Relaxed structures: FeCu4S4

One point defect at a time was put into FeCu4S4: Cu-on-S antisite; Fe vacancy. The perfect cell has 36 atoms. Its lattice was held, and the atoms relaxed.

FeCu4S4 (I-42m), spin-polarized, relaxed in PBEsol:
{"group": "I-42m", "cell": {"a": 5.261, "c": 10.426}, "sites": [["Cu", "4c", 0, 0.5, 0], ["Cu", "4e", 0, 0, 0.252], ["Fe", "2a", 0, 0, 0], ["S", "8i", 0.2485, 0.2485, 0.8744]]}

A neutral Cu-on-S antisite in FeCu4S4 (I-42m), 36-atom cell, spin-polarized, relaxed in PBEsol:
36
Lattice="5.2608 -5.2608 0 -5.2608 -5.2608 0 0 5.2608 -10.426" pbc="T T T"
Cu -2.638 0.025 -10.4
Fe -0.022 0.022 -10.386
Cu -0.025 2.638 -10.4
S -1.312 -3.949 -9.158
S -3.966 -1.295 -9.112
S 1.306 -1.306 -9.131
S -1.316 1.316 -9.078
Cu -2.625 -2.636 -7.879
Cu -0.019 -5.242 -7.815
Cu 2.607 -2.607 -7.823
Cu 0.01 -0.01 -7.776
S 1.301 -3.93 -6.518
S -1.325 -1.35 -6.544
S 3.93 -1.301 -6.518
S 1.35 1.325 -6.544
Cu -2.591 0.018 -5.275
Cu -0.018 2.591 -5.275
Fe -2.614 -2.647 -5.226
Cu 0.02 -2.584 -5.241
Fe 2.638 -2.638 -5.207
Cu 2.584 -0.02 -5.241
S 1.297 -6.558 -4.048
S 3.951 -3.951 -3.92
S 1.334 -1.334 -3.885
Cu -1.279 -3.982 -3.665
Cu 2.657 -2.657 -2.593
Cu -0.001 0.001 -2.638
Cu 0.248 -5.509 -2.465
Cu -2.824 -2.437 -2.525
S -1.34 -6.548 -1.31
S -3.936 -3.964 -1.332
S 1.288 -3.921 -1.31
S -1.297 -1.325 -1.332
Cu 0.01 -7.88 -0.04
Cu 2.619 -5.271 -0.04
Fe -0.003 0.003 -0.02

A neutral Cu-on-S antisite in FeCu4S4 (I-42m), 36-atom cell, spin-polarized, relaxed in r2SCAN:
36
Lattice="5.3334 -5.3334 0 -5.3334 -5.3334 0 0 5.3334 -10.5292" pbc="T T T"
Cu -2.674 0.025 -10.502
Fe -0.027 0.027 -10.489
Cu -0.025 2.674 -10.502
S -1.323 -4.011 -9.251
S -4.028 -1.306 -9.205
S 1.311 -1.311 -9.219
S -1.333 1.333 -9.17
Cu -2.663 -2.67 -7.98
Cu -0.018 -5.315 -7.875
Cu 2.638 -2.638 -7.917
Cu -0.001 0.001 -7.837
S 1.33 -3.981 -6.58
S -1.354 -1.375 -6.603
S 3.981 -1.33 -6.58
S 1.375 1.354 -6.603
Fe -2.65 -2.683 -5.281
Fe 2.682 -2.682 -5.253
Cu 0.035 -2.6 -5.316
Cu -2.629 0.02 -5.317
Cu 2.6 -0.035 -5.316
Cu -0.02 2.629 -5.317
S 1.332 -6.666 -4.068
S 4.003 -4.003 -3.954
S 1.362 -1.362 -3.923
Cu -1.299 -4.034 -3.735
Cu 0.002 -0.002 -2.679
Cu 2.7 -2.7 -2.599
Cu 0.245 -5.579 -2.505
Cu -2.854 -2.479 -2.52
S -1.348 -6.627 -1.327
S -3.997 -4.025 -1.342
S 1.294 -3.986 -1.327
S -1.309 -1.336 -1.342
Cu 0.009 -7.988 -0.038
Cu 2.655 -5.342 -0.038
Fe -0.002 0.002 -0.019

A neutral Fe vacancy in FeCu4S4 (I-42m), 36-atom cell, spin-polarized, relaxed in PBEsol:
{"group": "I-4m2", "cell": {"a": 7.44, "c": 20.852}, "sites": [["Cu", "4e", 0, 0, 0.1207], ["Cu", "4e", 0, 0, 0.3745], ["Cu", "4f", 0, 0.5, 0.1236], ["Cu", "4f", 0, 0.5, 0.6218], ["Cu", "8g", 0.2428, 0.2428, 0], ["Cu", "8h", 0.2496, 0.2504, 0.25], ["Fe", "2b", 0, 0, 0.5], ["Fe", "2c", 0, 0.5, 0.25], ["Fe", "2d", 0, 0.5, 0.75], ["S", "8i", 0, 0.2479, 0.4389], ["S", "8i", 0, 0.2507, 0.9371], ["S", "8i", 0, 0.2518, 0.1868], ["S", "8i", 0, 0.2535, 0.6871]]}
